Relaxed structures: MgPb3SnS5

In MgPb3SnS5, every S atom was replaced by Se or Te. Each began in the structure of MgPb3SnS5, and the atoms and the lattice relaxed within its symmetry.

MgPb3SnS5 (R3m), relaxed in mBEEF (VASP):
{"group": "R3m", "cell": {"a": 4.084, "c": 50.765}, "sites": [["Mg", "3a", 0, 0, 0.8003], ["Pb", "3a", 0, 0, 0.0004], ["Pb", "3a", 0, 0, 0.1966], ["Pb", "3a", 0, 0, 0.404], ["S", "3a", 0, 0, 0.1071], ["S", "3a", 0, 0, 0.2985], ["S", "3a", 0, 0, 0.4939], ["S", "3a", 0, 0, 0.7024], ["S", "3a", 0, 0, 0.8987], ["Sn", "3a", 0, 0, 0.5984]]}

MgPb3SnS5 (R3m), relaxed in B3LYP (our DFT code):
{"group": "R3m", "cell": {"a": 4.152, "c": 51.552}, "sites": [["Mg", "3a", 0, 0, 0.1998], ["Pb", "3a", 0, 0, 0.596], ["Pb", "3a", 0, 0, 0.8036], ["Pb", "3a", 0, 0, 0.9995], ["S", "3a", 0, 0, 0.1016], ["S", "3a", 0, 0, 0.2975], ["S", "3a", 0, 0, 0.5062], ["S", "3a", 0, 0, 0.7013], ["S", "3a", 0, 0, 0.893], ["Sn", "3a", 0, 0, 0.4015]]}

MgPb3SnSe5 (R3m), relaxed in HSE06 (our DFT code):
{"group": "R3m", "cell": {"a": 4.238, "c": 52.398}, "sites": [["Mg", "3a", 0, 0, 0.1997], ["Pb", "3a", 0, 0, 0.5964], ["Pb", "3a", 0, 0, 0.8029], ["Pb", "3a", 0, 0, 0.9997], ["Se", "3a", 0, 0, 0.1011], ["Se", "3a", 0, 0, 0.298], ["Se", "3a", 0, 0, 0.5056], ["Se", "3a", 0, 0, 0.7015], ["Se", "3a", 0, 0, 0.8937], ["Sn", "3a", 0, 0, 0.4013]]}

MgPb3SnSe5 (R3m), relaxed in LDA (CP2K):
{"group": "R3m", "cell": {"a": 4.156, "c": 51.125}, "sites": [["Mg", "3a", 0, 0, 0.8001], ["Pb", "3a", 0, 0, 0.0004], ["Pb", "3a", 0, 0, 0.1975], ["Pb", "3a", 0, 0, 0.4029], ["Se", "3a", 0, 0, 0.1055], ["Se", "3a", 0, 0, 0.2988], ["Se", "3a", 0, 0, 0.4951], ["Se", "3a", 0, 0, 0.7018], ["Se", "3a", 0, 0, 0.8991], ["Sn", "3a", 0, 0, 0.5989]]}

MgPb3SnTe5 (R3m), relaxed in mBEEF (VASP):
{"group": "R3m", "cell": {"a": 4.49, "c": 55.194}, "sites": [["Mg", "3a", 0, 0, 0.1997], ["Pb", "3a", 0, 0, 0.0001], ["Pb", "3a", 0, 0, 0.5973], ["Pb", "3a", 0, 0, 0.802], ["Sn", "3a", 0, 0, 0.4012], ["Te", "3a", 0, 0, 0.1005], ["Te", "3a", 0, 0, 0.2985], ["Te", "3a", 0, 0, 0.5044], ["Te", "3a", 0, 0, 0.7016], ["Te", "3a", 0, 0, 0.8946]]}

MgPb3SnTe5 (R3m), relaxed in B3LYP (our DFT code):
{"group": "R3m", "cell": {"a": 4.596, "c": 56.638}, "sites": [["Mg", "3a", 0, 0, 0.1999], ["Pb", "3a", 0, 0, 0.5972], ["Pb", "3a", 0, 0, 0.8024], ["Pb", "3a", 0, 0, 0.9999], ["Sn", "3a", 0, 0, 0.4012], ["Te", "3a", 0, 0, 0.1008], ["Te", "3a", 0, 0, 0.2982], ["Te", "3a", 0, 0, 0.5046], ["Te", "3a", 0, 0, 0.7012], ["Te", "3a", 0, 0, 0.8945]]}

MgPb3SnTe5 (R3m), relaxed in HSE06 (our DFT code):
{"group": "R3m", "cell": {"a": 4.502, "c": 55.385}, "sites": [["Mg", "3a", 0, 0, 0.8003], ["Pb", "3a", 0, 0, 0], ["Pb", "3a", 0, 0, 0.1978], ["Pb", "3a", 0, 0, 0.4028], ["Sn", "3a", 0, 0, 0.5989], ["Te", "3a", 0, 0, 0.1052], ["Te", "3a", 0, 0, 0.2984], ["Te", "3a", 0, 0, 0.4955], ["Te", "3a", 0, 0, 0.7015], ["Te", "3a", 0, 0, 0.8994]]}

MgPb3SnTe5 (R3m), relaxed in LDA (CP2K):
{"group": "R3m", "cell": {"a": 4.423, "c": 54.144}, "sites": [["Mg", "3a", 0, 0, 0.1997], ["Pb", "3a", 0, 0, 0.5978], ["Pb", "3a", 0, 0, 0.8017], ["Pb", "3a", 0, 0, 0.9998], ["Sn", "3a", 0, 0, 0.4009], ["Te", "3a", 0, 0, 0.1006], ["Te", "3a", 0, 0, 0.2988], ["Te", "3a", 0, 0, 0.5037], ["Te", "3a", 0, 0, 0.7012], ["Te", "3a", 0, 0, 0.8959]]}

MgPb3SnSe5 (R3m), held on the lattice of MgPb3SnS5, relaxed in HSE06 (our DFT code):
{"group": "R3m", "cell": {"a": 4.08, "c": 50.659}, "sites": [["Mg", "3a", 0, 0, 0.8003], ["Pb", "3a", 0, 0, 0.0003], ["Pb", "3a", 0, 0, 0.1969], ["Pb", "3a", 0, 0, 0.4039], ["Se", "3a", 0, 0, 0.1068], ["Se", "3a", 0, 0, 0.2982], ["Se", "3a", 0, 0, 0.4941], ["Se", "3a", 0, 0, 0.7022], ["Se", "3a", 0, 0, 0.8989], ["Sn", "3a", 0, 0, 0.5986]]}

MgPb3SnSe5 (R3m), held on the lattice of MgPb3SnS5, relaxed in LDA (CP2K):
{"group": "R3m", "cell": {"a": 4.002, "c": 49.421}, "sites": [["Mg", "3a", 0, 0, 0.8002], ["Pb", "3a", 0, 0, 0.0004], ["Pb", "3a", 0, 0, 0.1973], ["Pb", "3a", 0, 0, 0.4033], ["Se", "3a", 0, 0, 0.1059], ["Se", "3a", 0, 0, 0.2986], ["Se", "3a", 0, 0, 0.4947], ["Se", "3a", 0, 0, 0.702], ["Se", "3a", 0, 0, 0.8989], ["Sn", "3a", 0, 0, 0.5988]]}
